Relaxed structures: MnBiFe2O6

In MnBiFe2O6, a fraction x of the Fe atoms was replaced by Ru. Every composition used one cell of 10 atoms with 2 of these sites, and the atoms and the lattice relaxed.

MnBiFe2O6 (R3), spin-polarized, not the ground state, unstable to distortion according to a learned potential, relaxed in PBEsol (GPAW):
{"group": "R3", "cell": {"a": 5.263, "c": 14.2}, "sites": [["Bi", "3a", 0, 0, 0.9998], ["Fe", "3a", 0, 0, 0.2691], ["Fe", "3a", 0, 0, 0.7883], ["Mn", "3a", 0, 0, 0.4784], ["O", "9b", 0.005, 0.6777, 0.5455], ["O", "9b", 0.0338, 0.4153, 0.058]]}
